Relaxed structures: Cu2FeSnS4

In Cu2FeSnS4, every Fe atom was replaced by Mn, Co or Ni. Each began in the structure of Cu2FeSnS4, and the atoms and the lattice relaxed within its symmetry.

Cu2FeSnS4 (Fmm2), spin-polarized, relaxed in WC (SIESTA):
{"group": "Fmm2", "cell": {"a": 7.661, "b": 7.667, "c": 10.601}, "sites": [["Cu", "8b", 0.25, 0.25, 0.2498], ["Fe", "4a", 0, 0, 0.0007], ["S", "8c", 0, 0.2299, 0.1334], ["S", "8d", 0.2286, 0, 0.8667], ["Sn", "4a", 0, 0, 0.4996]]}

Cu2MnSnS4 (Fmm2), spin-polarized, relaxed in WC (SIESTA):
{"group": "Fmm2", "cell": {"a": 7.711, "b": 7.714, "c": 10.774}, "sites": [["Cu", "8b", 0.25, 0.25, 0.25], ["Mn", "4a", 0, 0, 0.0001], ["S", "8c", 0, 0.2417, 0.1356], ["S", "8d", 0.241, 0, 0.8644], ["Sn", "4a", 0, 0, 0.4999]]}

Cu2CoSnS4 (Fmm2), spin-polarized, relaxed in WC (SIESTA):
{"group": "Fmm2", "cell": {"a": 7.58, "b": 7.611, "c": 10.55}, "sites": [["Co", "4a", 0, 0, 0.0012], ["Cu", "8b", 0.25, 0.25, 0.2498], ["S", "8c", 0, 0.2268, 0.1322], ["S", "8d", 0.2254, 0, 0.8676], ["Sn", "4a", 0, 0, 0.4996]]}

Cu2NiSnS4 (Fmm2), relaxed in WC (SIESTA):
{"group": "Fmm2", "cell": {"a": 7.527, "b": 7.534, "c": 10.57}, "sites": [["Cu", "8b", 0.25, 0.25, 0.2501], ["Ni", "4a", 0, 0, 0.0001], ["S", "8c", 0, 0.2235, 0.1314], ["S", "8d", 0.2236, 0, 0.8685], ["Sn", "4a", 0, 0, 0.5001]]}
